Relaxed structures: NaMnBi

In NaMnBi, one Bi atom in 8 was replaced by Ge, As or Sn. All runs used one cell of 24 atoms, in which the atoms and the lattice relaxed.

Ge substituting for Bi in NaMnBi (P4/nmm), 1 in 8, spin-polarized, relaxed in PBEsol:
24
Lattice="-4.3588 4.3003 0 -4.3588 -4.3003 0 0 -4.3003 15.1766" pbc="T T T"
Mn -6.538 -2.129 0.029
Mn -8.697 0 0.004
Mn -4.38 0 0.004
Mn -6.538 2.129 0.029
Bi -4.359 -2.15 1.731
Bi -4.359 2.15 1.731
Na -2.179 0 2.687
Na -6.538 0 2.866
Na -4.359 -2.15 5.039
Na -4.359 2.15 5.039
Ge -6.538 0 5.976
Bi -2.179 0 5.951
Mn -4.197 -4.3 7.479
Mn -2.179 -2.312 7.515
Mn -6.538 -1.988 7.515
Mn -4.52 0 7.479
Bi -4.359 -6.45 9.231
Bi -4.359 -2.15 9.231
Na -6.538 -4.3 10.066
Na -2.179 -4.3 10.193
Na -4.359 -6.45 12.517
Na -4.359 -2.15 12.517
Bi -6.538 -4.3 13.442
Bi -2.179 -4.3 13.497

Ge substituting for Bi in NaMnBi (P4/nmm), 1 in 8, spin-polarized, relaxed in r2SCAN:
24
Lattice="-4.5054 4.438 0 -4.5054 -4.438 0 0 -4.438 15.3147" pbc="T T T"
Mn -6.758 -2.205 0.028
Mn -8.999 0 0.001
Mn -4.517 0 0.001
Mn -6.758 2.205 0.028
Bi -4.505 -2.219 1.771
Bi -4.505 2.219 1.771
Na -2.253 0 2.673
Na -6.758 0 2.903
Na -4.505 -2.219 5.054
Na -4.505 2.219 5.054
Bi -2.253 0 5.923
Ge -6.758 0 6.036
Mn -4.383 -4.438 7.546
Mn -4.628 0 7.546
Mn -2.253 -2.343 7.588
Mn -6.758 -2.095 7.588
Bi -4.505 -6.657 9.364
Bi -4.505 -2.219 9.364
Na -6.758 -4.438 10.202
Na -2.253 -4.438 10.287
Na -4.505 -6.657 12.648
Na -4.505 -2.219 12.648
Bi -6.758 -4.438 13.548
Bi -2.253 -4.438 13.578

As substituting for Bi in NaMnBi (P4/nmm), 1 in 8, spin-polarized, relaxed in PBEsol:
24
Lattice="-4.3626 4.3626 0 -4.3626 -4.3626 0 0 -4.3626 15.0069" pbc="T T T"
Mn -6.544 -2.162 0.023
Mn -8.705 0 0.024
Mn -4.383 0 0.024
Mn -6.544 2.162 0.023
Bi -4.363 -2.181 1.727
Bi -4.363 2.181 1.727
Na -2.181 0 2.589
Na -6.544 0 2.778
Na -4.363 -2.181 4.978
Na -4.363 2.181 4.978
Bi -2.181 0 5.831
As -6.544 0 5.986
Mn -4.241 -4.363 7.409
Mn -2.181 -2.303 7.409
Mn -6.544 -2.06 7.409
Mn -4.484 0 7.409
Bi -4.363 -6.544 9.112
Bi -4.363 -2.181 9.112
Na -6.544 -4.363 9.963
Na -2.181 -4.363 10.077
Na -4.363 -6.544 12.417
Na -4.363 -2.181 12.417
Bi -6.544 -4.363 13.299
Bi -2.181 -4.363 13.346

As substituting for Bi in NaMnBi (P4/nmm), 1 in 8, spin-polarized, relaxed in r2SCAN:
24
Lattice="-4.499 4.4995 0 -4.499 -4.4995 0 0 -4.4995 15.1436" pbc="T T T"
Mn -6.749 -2.242 0.022
Mn -8.99 0 0.023
Mn -4.507 0 0.023
Mn -6.749 2.242 0.022
Bi -4.499 -2.25 1.768
Bi -4.499 2.25 1.768
Na -2.25 0 2.598
Na -6.749 0 2.832
Na -4.499 -2.25 5.003
Na -4.499 2.25 5.003
Bi -2.25 0 5.814
As -6.749 0 6.044
Mn -4.41 -4.5 7.484
Mn -2.25 -2.338 7.483
Mn -6.749 -2.161 7.483
Mn -4.588 0 7.484
Bi -4.499 -6.749 9.231
Bi -4.499 -2.25 9.231
Na -6.749 -4.5 10.08
Na -2.25 -4.5 10.163
Na -4.499 -6.749 12.525
Na -4.499 -2.25 12.525
Bi -6.749 -4.5 13.404
Bi -2.25 -4.5 13.424

Sn substituting for Bi in NaMnBi (P4/nmm), 1 in 8, spin-polarized, relaxed in PBEsol:
24
Lattice="-4.3169 4.3929 0 -4.3169 -4.3929 0 0 -4.3929 15.306" pbc="T T T"
Mn -8.628 0 0.012
Mn -4.323 0 0.012
Bi -4.317 -2.196 1.703
Bi -4.317 2.196 1.703
Na -6.475 0 2.716
Na -2.158 0 2.683
Na -4.317 -2.196 5.042
Na -4.317 2.196 5.042
Sn -6.475 0 5.919
Bi -2.158 0 6.003
Mn -2.158 -2.277 7.612
Mn -6.475 -2.116 7.612
Mn -4.232 -4.393 7.658
Mn -4.401 0 7.658
Bi -4.317 -6.589 9.363
Bi -4.317 -2.196 9.363
Na -6.475 -4.393 10.235
Na -2.158 -4.393 10.287
Na -4.317 -6.589 12.651
Na -4.317 -2.196 12.651
Bi -6.475 -4.393 13.582
Bi -2.158 -4.393 13.597
Mn -6.475 -2.202 15.285
Mn -2.158 -2.191 15.285
